Relaxed structures: Ag5Al3

Films of Ag5Al3 with (11-20) faces were cut to different thicknesses. Each has the bulk's composition, and bare surfaces. Indices refer to the conventional cell of the ordered crystal (R3m). On the cubic axes of the simpler crystal in which Al and Ag aren't told apart, (11-20) is of the type {110}. The in-plane lattice was held at the bulk's, and all atoms relaxed.

Ag5Al3 (R3m), relaxed in r2SCAN:
{"group": "R3m", "cell": {"a": 2.912, "c": 54.47}, "sites": [["Ag", "3a", 0, 0, 0.1208], ["Ag", "3a", 0, 0, 0.2456], ["Ag", "3a", 0, 0, 0.4981], ["Ag", "3a", 0, 0, 0.6227], ["Ag", "3a", 0, 0, 0.9997], ["Al", "3a", 0, 0, 0.373], ["Al", "3a", 0, 0, 0.7475], ["Al", "3a", 0, 0, 0.8719]]}

Ag5Al3 (R3m), relaxed in PBEsol:
{"group": "R3m", "cell": {"a": 2.9, "c": 53.814}, "sites": [["Ag", "3a", 0, 0, 0.121], ["Ag", "3a", 0, 0, 0.2456], ["Ag", "3a", 0, 0, 0.4983], ["Ag", "3a", 0, 0, 0.6226], ["Ag", "3a", 0, 0, 0.9994], ["Al", "3a", 0, 0, 0.3726], ["Al", "3a", 0, 0, 0.7478], ["Al", "3a", 0, 0, 0.872]]}

The (11-20) surface of Ag5Al3 (R3m), 4.4 Å film, relaxed in r2SCAN (doubtful: the cells may differ in a second way, such as a distortion that only some of them made, so their differences needn't come from the stated change):
24
Lattice="18.2339 0.0204 0 -0.4707 5.0216 0 0 0 15.9045" pbc="T T F"
Al 15.926 0.917 6.546
Ag 4.747 1.022 6.515
Al 6.785 2.665 6.523
Ag 11.347 2.745 6.539
Ag 8.816 4.299 6.518
Al 13.403 4.364 6.549
Ag -0.228 2.495 6.551
Ag 2.023 4.268 6.589
Ag 0 0 7.952
Al 7.012 0.163 7.952
Ag 11.578 0.222 7.952
Ag 2.26 1.755 7.952
Ag 9.063 1.797 7.952
Al 13.627 1.833 7.952
Al 15.713 3.439 7.952
Ag 4.504 3.52 7.952
Ag 2.023 4.268 9.316
Al 15.926 0.917 9.358
Ag 4.747 1.022 9.39
Ag -0.228 2.495 9.353
Al 6.785 2.665 9.381
Ag 11.347 2.745 9.365
Ag 8.816 4.299 9.386
Al 13.403 4.364 9.355

The (11-20) surface of Ag5Al3 (R3m), 4.4 Å film, relaxed in PBEsol (doubtful: this method may have relaxed the cell to another structure than the given one):
24
Lattice="18.0153 0.0069 0 -0.4687 5.0008 0 0 0 15.9045" pbc="T T F"
Al 15.802 0.555 6.533
Ag 4.638 1.372 6.532
Al 6.631 3.134 6.511
Al 13.288 3.893 6.533
Ag 8.623 4.891 6.541
Ag 11.283 2.14 6.556
Ag -0.198 2.295 6.554
Ag 1.981 4.352 6.591
Al 6.861 0.639 7.952
Al 13.507 1.372 7.952
Ag 2.226 1.848 7.952
Ag 8.852 2.401 7.952
Al 15.592 3.069 7.952
Ag 4.413 3.858 7.952
Ag 11.045 4.636 7.952
Ag -0.448 4.809 7.952
Ag 11.283 2.14 9.349
Ag 1.981 4.352 9.313
Al 15.802 0.555 9.371
Ag 4.638 1.372 9.373
Ag -0.198 2.295 9.351
Al 6.631 3.134 9.394
Al 13.288 3.893 9.371
Ag 8.623 4.891 9.364

The (11-20) surface of Ag5Al3 (R3m), 5.8 Å film, relaxed in r2SCAN:
32
Lattice="18.2339 0.0204 0 -0.4707 5.0216 0 0 0 17.3567" pbc="T T F"
Al 16.011 0.542 6.621
Ag 4.645 1.44 6.605
Ag 11.482 2.101 6.572
Ag 17.995 2.339 6.578
Al 13.446 3.914 6.615
Ag 1.998 4.39 6.629
Ag 8.755 4.905 6.586
Al 6.722 3.163 6.758
Al 6.949 0.66 7.715
Al 13.689 1.362 7.89
Ag 2.206 1.882 7.899
Ag 9.023 2.391 7.869
Al 15.772 3.085 7.88
Ag 4.435 3.946 7.878
Ag 11.194 4.609 7.863
Ag -0.451 4.839 7.857
Al 16.007 0.574 9.477
Ag 4.67 1.435 9.479
Ag 11.429 2.098 9.494
Ag -0.215 2.329 9.499
Al 13.453 3.872 9.467
Ag 1.97 4.393 9.458
Ag 8.788 4.901 9.488
Al 6.714 3.171 9.641
Al 6.957 0.652 10.598
Al 13.681 1.403 10.742
Ag 2.233 1.879 10.727
Al 15.775 3.052 10.735
Ag 8.991 2.394 10.771
Ag 4.409 3.951 10.752
Ag 11.246 4.612 10.784
Ag 17.76 4.85 10.778

The (11-20) surface of Ag5Al3 (R3m), 5.8 Å film, relaxed in PBEsol:
32
Lattice="18.0153 0.0069 0 -0.4687 5.0008 0 0 0 17.3567" pbc="T T F"
Al 15.834 0.535 6.597
Ag 4.589 1.419 6.622
Ag 11.324 2.037 6.598
Ag -0.221 2.338 6.602
Al 13.268 3.861 6.593
Ag 8.646 4.908 6.607
Al 6.634 3.156 6.716
Ag 1.974 4.377 6.65
Al 6.863 0.662 7.734
Al 13.511 1.322 7.891
Ag 2.186 1.879 7.914
Ag 8.893 2.407 7.88
Al 15.596 3.067 7.879
Ag 4.389 3.913 7.886
Ag 11.057 4.534 7.872
Ag -0.447 4.848 7.867
Ag 1.952 4.379 9.442
Al 15.83 0.566 9.477
Ag 4.623 1.412 9.47
Ag 11.291 2.034 9.485
Ag -0.213 2.347 9.49
Al 13.277 3.822 9.466
Ag 8.658 4.907 9.477
Al 6.628 3.163 9.623
Al 6.869 0.656 10.641
Ag 2.208 1.876 10.706
Ag 8.88 2.408 10.749
Ag 4.355 3.92 10.735
Al 13.502 1.36 10.764
Al 15.6 3.036 10.76
Ag 11.09 4.538 10.759
Ag -0.455 4.838 10.755

The (11-20) surface of Ag5Al3 (R3m), 7.3 Å film, relaxed in r2SCAN:
40
Lattice="18.2339 0.0204 0 -0.4707 5.0216 0 0 0 18.8089" pbc="T T F"
Ag 4.695 1.395 6.526
Ag 11.47 2.043 6.527
Ag -0.221 2.367 6.522
Ag 8.707 4.968 6.532
Al 16.038 0.618 6.587
Al 6.702 3.177 6.586
Al 13.432 3.833 6.585
Ag 1.999 4.381 6.577
Al 6.935 0.671 7.92
Al 13.686 1.336 7.948
Ag 2.241 1.881 7.907
Ag 8.983 2.46 7.859
Al 15.783 3.099 7.937
Ag 4.438 3.893 7.891
Ag 11.182 4.551 7.861
Ag -0.433 4.885 7.88
Al 16.012 0.642 9.404
Ag 4.668 1.391 9.404
Ag 11.371 2.023 9.404
Ag -0.172 2.381 9.404
Al 6.728 3.164 9.404
Al 13.433 3.787 9.404
Ag 2.006 4.396 9.404
Ag 8.769 4.967 9.404
Al 6.935 0.671 10.889
Al 13.686 1.336 10.861
Ag 2.241 1.881 10.901
Ag 8.983 2.46 10.95
Al 15.783 3.099 10.872
Ag 4.438 3.893 10.918
Ag 11.182 4.551 10.948
Ag -0.433 4.885 10.928
Al 16.038 0.618 12.222
Al 6.702 3.177 12.223
Al 13.432 3.833 12.224
Ag 1.999 4.381 12.232
Ag 4.695 1.395 12.283
Ag 11.47 2.043 12.282
Ag -0.221 2.367 12.287
Ag 8.707 4.968 12.277

The (11-20) surface of Ag5Al3 (R3m), 7.3 Å film, relaxed in PBEsol:
40
Lattice="18.0153 0.0069 0 -0.4687 5.0008 0 0 0 18.8089" pbc="T T F"
Al 15.872 0.617 6.539
Al 6.617 3.152 6.543
Al 13.238 3.8 6.538
Ag 4.625 1.373 6.557
Ag 11.307 1.998 6.555
Ag -0.197 2.388 6.554
Ag 1.98 4.372 6.619
Ag 8.61 4.941 6.557
Al 6.853 0.655 7.883
Al 13.505 1.316 7.932
Ag 2.217 1.878 7.938
Ag 8.854 2.446 7.877
Al 15.606 3.085 7.918
Ag 4.397 3.857 7.907
Ag 11.046 4.501 7.881
Ag -0.43 4.894 7.898
Al 15.836 0.636 9.404
Ag 4.632 1.362 9.404
Ag 11.231 1.988 9.404
Ag -0.18 2.399 9.404
Al 6.642 3.144 9.404
Al 13.249 3.757 9.404
Ag 1.985 4.382 9.404
Ag 8.645 4.944 9.404
Al 6.853 0.655 10.926
Al 13.505 1.316 10.877
Ag 2.217 1.878 10.871
Ag 8.854 2.446 10.932
Al 15.606 3.085 10.891
Ag 4.397 3.857 10.902
Ag 11.046 4.501 10.928
Ag -0.43 4.894 10.911
Ag 1.98 4.372 12.19
Al 15.872 0.617 12.27
Ag 4.625 1.373 12.252
Ag 11.307 1.998 12.254
Ag -0.197 2.388 12.255
Al 6.617 3.152 12.266
Al 13.238 3.8 12.27
Ag 8.61 4.941 12.252
